Relaxed structures from a DFT study of Cd on C's site in C (Fd-3m)

They can include metastable forms and reference structures, such as a clean host or a free molecule. Learned potentials proposed many of the starting structures, and made any amorphous part.

A periodic cell (C127Cd, charge +1, atomic moments summing to 2.3 μB), relaxed in r2SCAN:
128
Lattice="7.1195 -7.1195 0 7.1195 0 7.1195 0 -7.1195 7.1195" pbc="T T T"
C 4.865 -3.975 1.335
C 3.146 -2.255 1.336
C 6.459 -5.569 1.549
C 1.554 -0.663 1.55
C 3.992 -4.891 2.226
C 2.226 -3.125 2.226
C 7.579 -8.494 2.262
C 5.744 -6.662 2.263
C 6.679 -7.562 3.124
C 4.865 -5.783 3.143
C 8.454 -5.787 3.124
C 3.113 -4.005 3.112
C 6.671 -3.975 3.143
C 1.336 -2.255 3.143
C 4.897 -2.224 3.111
C 3.146 -0.449 3.142
C 7.564 -10.235 4.003
C 5.785 -8.455 4.005
C 9.346 -8.458 4.012
C 4.004 -6.677 4.002
C 7.564 -6.674 4.01
C 2.226 -4.892 3.992
C 5.78 -4.893 4.013
C 4.005 -3.115 4.003
C 6.676 -9.343 4.894
C 4.898 -7.565 4.893
C 8.456 -7.565 4.898
C 3.146 -5.781 4.863
C 6.675 -5.784 4.897
C 10.234 -5.785 4.894
C 1.336 -3.975 4.862
C 4.897 -4.006 4.894
C 8.456 -4.006 4.894
C 6.671 -2.255 4.862
C 3.113 -2.225 4.892
C 4.865 -0.447 4.862
C 7.579 -11.975 5.743
C 2.264 -6.662 5.743
C 5.785 -10.232 5.782
C 9.346 -10.224 5.779
C 4.008 -8.455 5.781
C 7.563 -8.453 5.784
C 11.112 -8.458 5.778
C 5.786 -6.675 5.784
C 9.342 -6.674 5.784
C 4.015 -4.892 5.779
C 7.565 -4.896 5.784
C 5.78 -3.126 5.78
C 1.554 -5.568 6.455
C 6.459 -0.661 6.456
C 6.679 -11.113 6.675
C 4.898 -9.343 6.672
C 8.456 -9.34 6.672
C 3.129 -7.563 6.674
C 6.676 -7.564 6.673
C 10.23 -7.565 6.672
C 4.901 -5.785 6.672
C 8.454 -5.785 6.673
C 12.003 -5.787 6.674
C 3.146 -3.975 6.668
C 6.675 -4.01 6.672
C 10.234 -4.006 6.672
C 4.865 -2.255 6.67
C 8.454 -2.237 6.674
Cd 7.564 -13.795 7.562
C 5.744 -11.975 7.574
C 9.384 -11.976 7.55
C 4.004 -10.235 7.559
C 7.564 -10.227 7.563
C 11.123 -10.234 7.565
C 2.265 -8.494 7.574
C 5.786 -8.454 7.562
C 9.342 -8.453 7.563
C 12.863 -8.494 7.55
C 4.012 -6.675 7.562
C 7.564 -6.675 7.562
C 11.116 -6.675 7.562
C 5.786 -4.896 7.563
C 9.342 -4.897 7.561
C 7.564 -3.122 7.562
C 8.454 -11.113 8.45
C 12.003 -7.562 8.45
C 6.679 -2.236 8.45
C 6.675 -9.34 8.453
C 10.234 -9.343 8.452
C 4.901 -7.565 8.452
C 8.455 -7.564 8.451
C 3.129 -5.787 8.45
C 6.676 -5.786 8.451
C 10.23 -5.784 8.453
C 4.898 -4.006 8.452
C 8.455 -4.01 8.452
C 11.128 -12.014 9.343
C 5.78 -10.224 9.344
C 9.345 -10.232 9.342
C 12.904 -10.237 9.343
C 4.015 -8.457 9.345
C 7.565 -8.454 9.341
C 11.121 -8.456 9.343
C 5.786 -6.674 9.341
C 9.342 -6.676 9.341
C 7.563 -4.897 9.34
C 9.384 -13.807 9.381
C 7.553 -11.974 9.382
C 10.235 -11.125 10.231
C 8.456 -9.343 10.231
C 12.016 -9.344 10.232
C 6.675 -7.565 10.227
C 10.234 -7.565 10.231
C 4.898 -5.785 10.231
C 8.455 -5.785 10.227
C 6.676 -4.006 10.231
C 11.123 -13.792 11.122
C 9.345 -12.014 11.125
C 12.904 -12.014 11.12
C 7.569 -10.234 11.122
C 11.124 -10.235 11.122
C 5.78 -8.457 11.111
C 9.345 -8.455 11.119
C 7.564 -6.675 11.114
C 12.016 -11.125 12.012
C 10.235 -9.344 12.012
C 8.454 -7.562 12
C 6.679 -5.787 12
C 12.863 -13.807 12.862
C 11.121 -12.014 12.901
C 9.345 -10.237 12.901
C 7.553 -8.495 12.861

A periodic cell (C127Cd, charge +3, atomic moments summing to 0.8 μB), relaxed in r2SCAN:
128
Lattice="7.1195 -7.1195 0 7.1195 0 7.1195 0 -7.1195 7.1195" pbc="T T T"
C 4.865 -3.967 1.356
C 3.147 -2.253 1.356
C 6.456 -5.557 1.562
C 1.553 -0.676 1.577
C 3.997 -4.887 2.232
C 2.228 -3.123 2.234
C 7.576 -8.493 2.273
C 5.761 -6.664 2.26
C 6.682 -7.559 3.139
C 8.456 -5.785 3.138
C 3.115 -4 3.118
C 4.896 -2.218 3.117
C 4.865 -5.764 3.151
C 6.653 -3.968 3.151
C 1.344 -2.256 3.156
C 3.148 -0.455 3.152
C 7.561 -10.229 4.008
C 5.784 -8.451 4.012
C 9.349 -8.454 4.021
C 4.008 -6.678 4.006
C 7.567 -6.67 4.02
C 2.229 -4.885 3.995
C 5.783 -4.888 4.021
C 4.008 -3.11 4.007
C 6.677 -9.337 4.9
C 4.898 -7.559 4.901
C 8.457 -7.561 4.907
C 3.148 -5.764 4.863
C 6.677 -5.78 4.907
C 10.235 -5.781 4.901
C 1.344 -3.963 4.86
C 4.896 -4.001 4.899
C 8.458 -4.003 4.902
C 6.654 -2.252 4.865
C 3.116 -2.22 4.897
C 4.865 -0.455 4.864
C 7.577 -11.965 5.743
C 2.26 -6.661 5.75
C 5.784 -10.226 5.785
C 9.348 -10.217 5.782
C 4.008 -8.45 5.787
C 11.116 -8.452 5.784
C 7.565 -8.447 5.79
C 5.787 -6.67 5.79
C 9.345 -6.669 5.79
C 4.018 -4.887 5.784
C 7.567 -4.892 5.791
C 5.784 -3.123 5.785
C 1.552 -5.544 6.439
C 6.456 -0.661 6.454
C 6.683 -11.1 6.677
C 4.899 -9.336 6.678
C 8.457 -9.332 6.676
C 3.129 -7.554 6.682
C 6.677 -7.558 6.679
C 10.23 -7.56 6.677
C 4.902 -5.779 6.678
C 8.456 -5.781 6.68
C 12.002 -5.784 6.682
C 3.147 -3.967 6.659
C 6.677 -4.007 6.679
C 10.235 -4.003 6.678
C 4.865 -2.253 6.659
C 8.455 -2.239 6.682
Cd 7.588 -13.787 7.568
C 5.762 -11.979 7.57
C 9.377 -11.975 7.561
C 4.007 -10.231 7.558
C 7.566 -10.218 7.566
C 11.127 -10.228 7.577
C 2.258 -8.484 7.574
C 12.882 -8.478 7.564
C 5.787 -8.447 7.567
C 9.345 -8.447 7.567
C 4.014 -6.67 7.567
C 7.565 -6.669 7.568
C 11.119 -6.67 7.567
C 5.787 -4.891 7.569
C 9.345 -4.892 7.567
C 7.566 -3.121 7.569
C 8.455 -11.1 8.452
C 6.677 -9.331 8.457
C 10.235 -9.336 8.456
C 4.902 -7.559 8.458
C 8.456 -7.558 8.455
C 12.002 -7.554 8.454
C 3.13 -5.785 8.453
C 6.677 -5.78 8.456
C 10.231 -5.779 8.457
C 4.899 -4.003 8.457
C 8.457 -4.008 8.459
C 6.683 -2.238 8.457
C 11.127 -12.008 9.348
C 5.783 -10.216 9.35
C 9.349 -10.225 9.348
C 12.903 -10.232 9.35
C 11.124 -8.45 9.348
C 7.566 -8.446 9.344
C 5.787 -6.668 9.345
C 9.345 -6.67 9.344
C 7.564 -4.891 9.345
C 9.38 -13.797 9.384
C 7.571 -11.98 9.377
C 4.018 -8.453 9.351
C 10.235 -11.12 10.237
C 8.457 -9.336 10.233
C 12.016 -9.339 10.238
C 6.677 -7.558 10.229
C 10.235 -7.558 10.233
C 4.898 -5.78 10.234
C 8.457 -5.778 10.228
C 6.677 -4.001 10.235
C 11.127 -13.781 11.129
C 9.348 -12.008 11.132
C 12.903 -12.007 11.122
C 7.582 -10.229 11.127
C 11.125 -10.229 11.127
C 5.784 -8.451 11.114
C 9.348 -8.45 11.122
C 7.566 -6.668 11.115
C 12.017 -11.119 12.016
C 10.235 -9.338 12.017
C 8.455 -7.554 11.996
C 6.682 -5.779 11.997
C 12.88 -13.793 12.875
C 11.124 -12.008 12.905
C 9.349 -10.234 12.906
C 7.571 -8.478 12.877

A periodic cell (C279Cd, charge -2), relaxed in r2SCAN:
280
Lattice="0 -7.1195 10.6792 -7.1195 -10.6792 0 10.6792 0 -7.1195" pbc="T T T"
Cd 4.005 -10.236 -6.674
C 9.298 -1.383 -6.712
C 4.891 -7.557 -5.787
C 6.677 -5.78 -5.784
C 8.451 -4.007 -5.784
C 8.448 -0.444 -5.788
C 2.898 -9.128 -5.569
C 5.78 -6.672 -4.897
C 7.564 -4.894 -4.893
C 5.781 -3.114 -4.894
C 9.348 -3.115 -4.896
C 7.564 -1.333 -4.898
C 2.178 -10.198 -4.848
C 3.967 -8.406 -4.848
C 3.116 -11.121 -3.998
C 1.29 -9.349 -3.96
C 4.89 -9.344 -4
C 6.67 -7.565 -4.007
C 3.118 -7.518 -3.961
C 4.893 -5.777 -4.001
C 6.675 -4.001 -4.005
C 4.893 -2.225 -4.003
C 8.457 -2.222 -4.007
C 6.672 -0.446 -4.001
C 2.227 -12.011 -3.114
C 0.419 -10.229 -3.088
C 4.003 -10.231 -3.113
C 5.779 -8.455 -3.116
C 2.214 -8.444 -3.097
C 0.445 -6.671 -3.113
C 7.561 -6.676 -3.117
C 3.997 -6.646 -3.091
C 2.225 -4.889 -3.109
C 5.784 -4.89 -3.115
C 4.003 -3.112 -3.111
C 7.567 -3.112 -3.117
C 5.785 -1.336 -3.114
C 3.114 -12.908 -2.222
C -2.221 -11.124 -2.227
C 1.329 -11.123 -2.219
C 4.895 -11.121 -2.225
C -0.459 -9.344 -2.209
C 3.109 -9.34 -2.22
C 1.331 -7.559 -2.214
C 4.888 -7.558 -2.225
C -0.442 -5.783 -2.224
C 3.116 -5.769 -2.209
C 6.671 -5.783 -2.228
C 1.336 -4.005 -2.226
C 4.895 -4.001 -2.221
C 8.454 -4.004 -2.228
C 3.114 -2.222 -2.22
C 6.678 -2.224 -2.225
C 2.224 -13.795 -1.336
C 0.446 -12.015 -1.331
C 4.005 -12.006 -1.342
C -1.341 -10.232 -1.326
C 2.222 -10.232 -1.332
C 5.783 -10.232 -1.336
C 0.44 -8.451 -1.327
C 4 -8.452 -1.334
C 7.559 -8.455 -1.34
C -3.098 -8.445 -1.341
C -1.329 -6.669 -1.334
C 2.223 -6.668 -1.327
C 5.776 -6.675 -1.342
C 0.448 -4.894 -1.333
C 4.004 -4.887 -1.325
C 7.565 -4.895 -1.34
C 2.224 -3.113 -1.329
C 5.79 -3.114 -1.334
C 4.007 -1.332 -1.33
C 4.893 -12.889 -0.46
C 6.659 -7.563 -0.46
C 8.45 -5.786 -0.453
C 3.115 -14.682 -0.449
C 1.334 -12.906 -0.443
C -3.997 -11.121 -0.441
C -0.446 -11.124 -0.442
C 3.112 -11.122 -0.447
C -2.224 -9.341 -0.44
C 1.332 -9.342 -0.442
C 4.89 -9.343 -0.447
C -0.445 -7.561 -0.44
C 3.113 -7.562 -0.443
C -3.961 -7.519 -0.439
C -2.21 -5.77 -0.443
C 1.336 -5.782 -0.44
C 4.894 -5.785 -0.444
C -0.441 -4.004 -0.445
C 3.121 -4.004 -0.437
C 6.678 -4.007 -0.446
C 1.335 -2.229 -0.44
C 4.902 -2.228 -0.443
C 0.448 -13.797 0.447
C 4.008 -13.768 0.418
C -1.331 -12.015 0.448
C 2.223 -12.011 0.444
C 5.784 -12.008 0.439
C -3.113 -10.233 0.449
C 0.444 -10.232 0.447
C 4.001 -10.233 0.443
C -1.334 -8.451 0.449
C 2.224 -8.453 0.447
C 5.777 -8.457 0.439
C -4.848 -8.406 0.409
C 0.446 -6.672 0.449
C 4.004 -6.675 0.446
C 7.541 -6.682 0.417
C -3.089 -6.648 0.442
C -1.327 -4.888 0.445
C 5.792 -4.904 0.446
C 9.347 -4.899 0.443
C 0.449 -3.116 0.447
C 2.228 -4.895 0.45
C 4.033 -3.139 0.453
C 2.274 -1.38 0.484
C 1.338 -14.688 1.336
C -3.958 -12.947 1.333
C -0.442 -12.906 1.336
C 3.113 -12.899 1.328
C -2.219 -11.125 1.339
C 1.333 -11.121 1.334
C 4.89 -11.124 1.331
C -3.999 -9.345 1.334
C -0.444 -9.342 1.337
C 3.113 -9.344 1.334
C 6.664 -9.348 1.33
C -2.22 -7.558 1.337
C 1.336 -7.563 1.337
C 4.892 -7.566 1.333
C 8.411 -7.562 1.288
C -0.442 -5.783 1.338
C 3.117 -5.787 1.337
C 6.675 -5.792 1.329
C 10.237 -5.788 1.327
C 1.339 -4.009 1.34
C 4.91 -4.02 1.334
C -0.442 -2.231 1.334
C -5.568 -11.34 1.553
C 4.041 -15.527 2.177
C -1.329 -13.8 2.225
C 2.227 -13.794 2.225
C -3.096 -12.021 2.234
C 0.446 -12.012 2.224
C 4.001 -12.013 2.221
C -1.332 -10.232 2.227
C 2.224 -10.233 2.224
C 5.777 -10.239 2.221
C -3.114 -8.455 2.224
C 0.446 -8.453 2.226
C 4.003 -8.456 2.224
C 7.547 -8.466 2.214
C -1.332 -6.674 2.227
C 2.226 -6.676 2.227
C 5.784 -6.679 2.223
C 9.298 -6.713 2.176
C 0.448 -4.897 2.228
C 4.011 -4.903 2.227
C 7.566 -4.901 2.225
C 2.236 -3.133 2.236
C -6.638 -12.061 2.273
C -4.848 -10.269 2.272
C 1.33 -16.469 3.114
C -0.446 -14.683 3.113
C 3.116 -14.678 3.115
C -2.216 -12.906 3.117
C 1.33 -12.899 3.113
C 4.89 -12.903 3.111
C -0.444 -11.122 3.115
C 3.113 -11.123 3.113
C 6.659 -11.138 3.115
C 8.409 -9.39 3.119
C -2.22 -9.342 3.12
C 1.336 -9.344 3.114
C 4.892 -9.347 3.113
C -0.442 -7.563 3.117
C 3.116 -7.566 3.114
C 6.671 -7.57 3.11
C -2.227 -5.786 3.116
C 1.337 -5.787 3.117
C 4.897 -5.789 3.114
C -0.444 -4.01 3.12
C 3.12 -4.015 3.119
C -5.789 -12.949 3.16
C -3.961 -11.118 3.159
C -1.334 -15.575 4.002
C 2.178 -15.528 4.039
C -3.111 -13.796 4.005
C 0.421 -13.771 4.006
C 4.001 -13.792 4.004
C -4.886 -12.021 4.021
C -1.337 -12.008 4.008
C 2.223 -12.012 4.003
C 5.776 -12.02 4.003
C 7.538 -10.26 4
C -3.091 -10.236 4.029
C 0.446 -10.233 4.004
C 4.003 -10.235 4.003
C -1.332 -8.454 4.004
C 2.226 -8.455 4.004
C 5.783 -8.458 4.002
C 0.447 -6.676 4.006
C 4.007 -6.679 4.004
C 7.564 -6.677 4.001
C -1.335 -4.898 4.004
C 2.229 -4.903 4.01
C 0.45 -3.142 4.031
C -0.444 -16.463 4.891
C -2.223 -14.685 4.892
C 1.291 -14.641 4.888
C -4 -12.906 4.901
C -0.457 -12.894 4.89
C 3.111 -12.898 4.896
C -2.215 -11.119 4.907
C 1.335 -11.123 4.892
C 4.892 -11.125 4.895
C -4.004 -9.342 4.896
C -0.442 -9.344 4.894
C 3.116 -9.346 4.892
C 6.669 -9.35 4.894
C -2.227 -7.565 4.891
C 1.337 -7.566 4.894
C 4.897 -7.568 4.892
C -0.445 -5.787 4.895
C 3.119 -5.789 4.894
C 1.335 -4.021 4.909
C -3.108 -15.575 5.779
C 0.429 -15.565 5.791
C -4.891 -13.795 5.784
C -1.339 -13.791 5.785
C 2.216 -13.776 5.792
C -3.111 -12.014 5.79
C 0.441 -12.017 5.778
C 4.002 -12.011 5.786
C -1.328 -10.238 5.787
C 2.226 -10.234 5.782
C 0.447 -8.457 5.782
C 4.006 -8.456 5.782
C -1.336 -6.677 5.781
C 2.229 -6.678 5.784
C 5.792 -6.675 5.777
C 0.447 -4.904 5.79
C -2.21 -16.466 6.66
C -4 -14.684 6.667
C -0.451 -14.68 6.677
C -2.226 -12.905 6.676
C 1.333 -12.896 6.677
C -4.005 -11.121 6.673
C -0.44 -11.136 6.664
C 3.114 -11.121 6.677
C -2.227 -9.346 6.666
C 1.337 -9.349 6.67
C -0.446 -7.568 6.668
C 3.121 -7.566 6.67
C 1.338 -5.789 6.674
C -3.088 -17.35 7.539
C -4.885 -15.568 7.548
C 0.443 -10.258 7.542
C -1.342 -8.464 7.546
C -1.334 -15.57 7.565
C -3.114 -13.794 7.564
C -1.335 -12.019 7.561
C -3.116 -10.235 7.561
C 2.224 -8.453 7.564
C 0.446 -6.678 7.562
C -3.959 -16.469 8.411
C -5.79 -14.64 8.409
C -0.439 -9.388 8.411
C 1.334 -7.563 8.449
C -2.218 -14.68 8.454
C -4.004 -12.897 8.45
C -2.227 -11.13 8.45
C -4.847 -17.318 9.299
C -4.888 -13.778 9.335
C -3.115 -12.014 9.341
C -1.342 -10.251 9.336
C 0.411 -8.502 9.298
C -5.568 -16.247 10.018
C -0.661 -7.781 10.017

A periodic cell (C279Cd, atomic moments summing to 1.5 μB), relaxed in r2SCAN:
280
Lattice="0 -7.1195 10.6792 -7.1195 -10.6792 0 10.6792 0 -7.1195" pbc="T T T"
Cd 4.048 -10.233 -6.675
C 9.306 -1.377 -6.689
C 4.892 -7.551 -5.792
C 6.677 -5.78 -5.786
C 8.452 -4.009 -5.783
C 8.445 -0.444 -5.786
C 2.895 -9.136 -5.567
C 3.987 -8.413 -4.853
C 5.782 -6.671 -4.896
C 7.563 -4.895 -4.893
C 5.782 -3.115 -4.894
C 9.345 -3.121 -4.892
C 7.563 -1.337 -4.894
C 2.183 -10.219 -4.847
C 3.118 -11.131 -3.986
C 1.294 -9.342 -3.961
C 4.893 -9.349 -3.991
C 6.671 -7.566 -4.008
C 3.111 -7.524 -3.965
C 4.894 -5.777 -4.003
C 6.674 -4.003 -4.005
C 4.893 -2.225 -4.003
C 8.456 -2.226 -4.004
C 6.672 -0.446 -4.001
C 2.223 -12.016 -3.107
C 0.425 -10.233 -3.092
C 4.003 -10.234 -3.106
C 5.782 -8.454 -3.113
C 2.216 -8.445 -3.095
C 0.446 -6.671 -3.112
C 4.002 -6.653 -3.096
C 7.561 -6.676 -3.118
C 2.226 -4.89 -3.11
C 5.784 -4.891 -3.115
C 4.004 -3.112 -3.112
C 7.564 -3.114 -3.115
C 5.785 -1.337 -3.113
C 3.114 -12.91 -2.219
C -2.222 -11.123 -2.226
C 1.33 -11.125 -2.216
C 4.897 -11.123 -2.222
C -0.455 -9.343 -2.212
C 3.111 -9.341 -2.217
C 1.331 -7.558 -2.213
C 4.89 -7.56 -2.223
C -0.442 -5.782 -2.223
C 3.115 -5.773 -2.212
C 6.671 -5.784 -2.228
C 1.337 -4.006 -2.224
C 4.895 -4.002 -2.222
C 8.454 -4.005 -2.228
C 3.114 -2.222 -2.221
C 6.676 -2.225 -2.224
C 2.222 -13.795 -1.335
C 0.444 -12.015 -1.331
C 4.005 -12.007 -1.34
C -1.339 -10.233 -1.328
C 2.221 -10.232 -1.331
C 5.785 -10.232 -1.334
C 0.441 -8.452 -1.327
C 4.002 -8.452 -1.332
C 7.56 -8.454 -1.34
C -3.098 -8.444 -1.344
C -1.329 -6.669 -1.334
C 2.224 -6.67 -1.327
C 5.779 -6.675 -1.34
C 0.448 -4.895 -1.333
C 4.005 -4.89 -1.328
C 7.564 -4.894 -1.34
C 2.226 -3.115 -1.33
C 5.787 -3.114 -1.334
C 4.005 -1.333 -1.331
C 3.115 -14.679 -0.452
C 4.895 -12.887 -0.462
C 6.663 -7.564 -0.457
C 8.45 -5.784 -0.454
C 1.334 -12.905 -0.443
C -4 -11.118 -0.439
C -0.446 -11.124 -0.442
C 3.112 -11.121 -0.446
C -2.224 -9.34 -0.443
C 1.333 -9.342 -0.441
C 4.891 -9.343 -0.446
C -0.445 -7.561 -0.441
C 3.113 -7.563 -0.442
C -3.965 -7.52 -0.449
C -2.212 -5.772 -0.445
C 1.336 -5.784 -0.439
C 4.895 -5.785 -0.444
C -0.442 -4.007 -0.444
C 3.12 -4.007 -0.438
C 6.676 -4.006 -0.446
C 1.336 -2.235 -0.435
C 4.9 -2.227 -0.442
C 0.446 -13.796 0.445
C 4.008 -13.763 0.413
C -1.332 -12.015 0.447
C 2.222 -12.01 0.444
C 5.786 -12.006 0.438
C -3.112 -10.234 0.448
C 0.444 -10.233 0.447
C 4.002 -10.232 0.443
C -1.334 -8.452 0.448
C 2.224 -8.454 0.447
C 5.779 -8.456 0.44
C -4.855 -8.404 0.41
C -3.093 -6.652 0.441
C 0.446 -6.674 0.449
C 4.005 -6.675 0.446
C 7.546 -6.678 0.422
C -1.329 -4.891 0.446
C 5.791 -4.902 0.445
C 9.344 -4.894 0.437
C 2.228 -4.898 0.45
C 0.448 -3.123 0.45
C 4.028 -3.136 0.452
C 2.266 -1.383 0.481
C 1.337 -14.685 1.333
C -3.963 -12.947 1.341
C -0.442 -12.905 1.336
C 3.114 -12.895 1.326
C -2.22 -11.127 1.339
C 1.333 -11.121 1.334
C 4.892 -11.122 1.331
C -4.002 -9.349 1.33
C -0.445 -9.343 1.337
C 3.114 -9.343 1.335
C 6.666 -9.348 1.329
C -2.222 -7.56 1.335
C 1.335 -7.564 1.337
C 4.893 -7.566 1.334
C 8.416 -7.568 1.291
C -0.443 -5.785 1.338
C 3.117 -5.788 1.338
C 6.675 -5.79 1.33
C 10.239 -5.778 1.315
C 1.34 -4.013 1.343
C 4.908 -4.019 1.336
C -0.438 -2.241 1.343
C -5.594 -11.356 1.576
C 4.035 -15.506 2.152
C -1.329 -13.8 2.225
C 2.224 -13.788 2.221
C -3.097 -12.023 2.236
C 0.445 -12.011 2.223
C 4.002 -12.01 2.22
C -1.333 -10.233 2.226
C 2.224 -10.233 2.224
C 5.779 -10.237 2.222
C -3.117 -8.456 2.223
C 0.446 -8.454 2.226
C 4.004 -8.455 2.224
C 7.549 -8.463 2.215
C -1.334 -6.676 2.226
C 2.226 -6.677 2.227
C 5.785 -6.679 2.223
C 9.305 -6.691 2.177
C 0.447 -4.9 2.23
C 4.012 -4.904 2.228
C 7.566 -4.897 2.222
C 2.235 -3.138 2.241
C -6.645 -12.083 2.297
C -4.852 -10.267 2.279
C 1.327 -16.467 3.114
C -0.444 -14.684 3.114
C 3.12 -14.668 3.106
C -2.215 -12.909 3.119
C 1.332 -12.898 3.112
C 4.893 -12.898 3.108
C -0.444 -11.123 3.115
C 3.114 -11.121 3.112
C 6.664 -11.133 3.113
C 8.416 -9.384 3.112
C -2.221 -9.344 3.118
C 1.336 -9.344 3.114
C 4.893 -9.346 3.113
C -0.443 -7.564 3.115
C 3.116 -7.566 3.115
C 6.671 -7.569 3.111
C -2.227 -5.787 3.115
C 1.337 -5.789 3.118
C 4.898 -5.79 3.115
C -0.444 -4.014 3.123
C 3.122 -4.018 3.121
C -5.786 -12.961 3.173
C -3.963 -11.127 3.16
C -1.333 -15.575 4.003
C 2.188 -15.533 4.018
C -3.109 -13.798 4.006
C 0.429 -13.776 4.004
C 4.003 -13.785 4.001
C -4.885 -12.026 4.027
C -1.333 -12.011 4.008
C 2.223 -12.01 4.002
C 5.779 -12.016 4.003
C 7.546 -10.254 4.004
C -3.094 -10.237 4.026
C 0.446 -10.233 4.003
C 4.004 -10.234 4.003
C -1.333 -8.454 4.003
C 2.226 -8.456 4.003
C 5.783 -8.458 4.003
C 0.446 -6.677 4.005
C 4.008 -6.679 4.004
C 7.562 -6.676 4.002
C -1.337 -4.9 4.005
C 2.229 -4.904 4.01
C 0.449 -3.147 4.036
C -0.445 -16.463 4.893
C -2.221 -14.685 4.893
C 1.299 -14.645 4.897
C -3.997 -12.908 4.903
C -0.451 -12.897 4.893
C 3.112 -12.895 4.895
C -2.214 -11.122 4.905
C 1.335 -11.122 4.893
C 4.893 -11.123 4.894
C -4.003 -9.344 4.896
C -0.443 -9.344 4.892
C 3.116 -9.345 4.892
C 6.67 -9.348 4.895
C -2.227 -7.566 4.89
C 1.337 -7.566 4.893
C 4.897 -7.567 4.892
C -0.445 -5.788 4.894
C 3.12 -5.79 4.894
C 1.337 -4.023 4.91
C -3.107 -15.575 5.778
C 0.431 -15.566 5.792
C -4.89 -13.795 5.784
C -1.336 -13.791 5.785
C 2.219 -13.776 5.792
C -3.109 -12.015 5.79
C 0.444 -12.014 5.781
C 4.003 -12.009 5.786
C -1.328 -10.237 5.785
C 2.227 -10.233 5.782
C 0.447 -8.457 5.78
C 4.006 -8.456 5.782
C -1.337 -6.677 5.779
C 2.229 -6.678 5.782
C 5.791 -6.675 5.779
C 0.447 -4.904 5.789
C -2.211 -16.464 6.662
C -3.997 -14.681 6.665
C -0.449 -14.679 6.678
C -2.223 -12.904 6.676
C 1.333 -12.895 6.679
C -4.003 -11.121 6.673
C -0.441 -11.132 6.668
C 3.114 -11.12 6.676
C -2.227 -9.347 6.665
C 1.337 -9.347 6.669
C -0.446 -7.567 6.665
C 3.121 -7.565 6.669
C 1.34 -5.787 6.67
C -3.09 -17.351 7.541
C -4.884 -15.563 7.542
C 0.447 -10.251 7.548
C -1.341 -8.462 7.545
C -1.333 -15.571 7.565
C -3.112 -13.792 7.563
C -1.333 -12.018 7.562
C -3.115 -10.234 7.561
C 2.227 -8.454 7.561
C 0.446 -6.675 7.555
C -3.961 -16.461 8.409
C -5.787 -14.627 8.395
C -4.001 -12.893 8.447
C -2.226 -11.129 8.449
C -0.446 -9.382 8.415
C 1.337 -7.559 8.44
C -2.216 -14.678 8.452
C -4.85 -17.32 9.29
C -4.887 -13.772 9.329
C -3.113 -12.012 9.341
C -1.34 -10.25 9.337
C 0.43 -8.494 9.303
C -5.593 -16.231 9.994
C -0.663 -7.775 10.018
